Crystal record: CaGeS2 (R-3m)

This crystal was derived from CaPbS2 (R-3m; itself made from PbS by substitution) by replacing Pb by Ge.

We optimised the atoms and lattice with plane-wave PBEsol in Quantum ESPRESSO, keeping the symmetry. For comparison we relaxed it with the machine-learned potential SevenNet-0, rSCAN (VASP) and PBE (VASP).

Computing times, on virtual CPUs of a shared server
Method | k-points | One run
PBEsol (Quantum ESPRESSO) | 9×9×9 | 2.3 min on 4 CPUs
PBE (VASP) | 9×9×9 | not given
rSCAN (VASP) | 9×9×9 | not given
SevenNet-0 | n/a | under 1 s on 1 CPU
One run is the wall time to compute the 4-atom cell from scratch, at fixed geometry with those k-points, plus any analysis of its bands, orbitals and charges, which differs between methods.

The formation energy's elemental references include the S8 molecule.

data_CaGeS2
_symmetry_space_group_name_H-M 'R-3m'
_symmetry_Int_Tables_number 166
_cell_length_a 3.897
_cell_length_b 3.897
_cell_length_c 19.222
_cell_angle_alpha 90
_cell_angle_beta 90
_cell_angle_gamma 120
loop_
_atom_site_label
_atom_site_fract_x
_atom_site_fract_y
_atom_site_fract_z
S1 0 0 0.253
Ca1 0 0 0.5
Ge1 0 0 0

Ca has 6 S at 2.80 Å; Ge has 6 S at 2.73 Å.

At 0 K, local-orbital PBEsol in the program CP2K finds no imaginary vibration at the zone centre, though SevenNet-0 finds it unstable, with imaginary vibration at the zone centre (down to 108i cm⁻¹).

Property | Method and value
Band gap (eV) | PBEsol gives 1.50, rSCAN gives 1.89, PBE gives 1.63
Formation energy (eV/atom) | PBEsol gives −1.192, SevenNet-0 gives −1.070, PBE gives −1.136
Volume per atom (Å³) | PBEsol gives 21.06, SevenNet-0 gives 21.80, rSCAN gives 21.71, PBE gives 22.06
Bulk modulus (GPa) | SevenNet-0 gives 64
Harmonic-mean electron mass (m_e) | PBE gives 0.287
Harmonic-mean hole mass (m_e) | PBE gives 0.43
Highest TO phonon at Γ (cm⁻¹) | SevenNet-0 gives 280

In PBEsol the gap is direct; the valence edge is mainly S p and Ge s; the conduction edge is mainly Ge p and S s.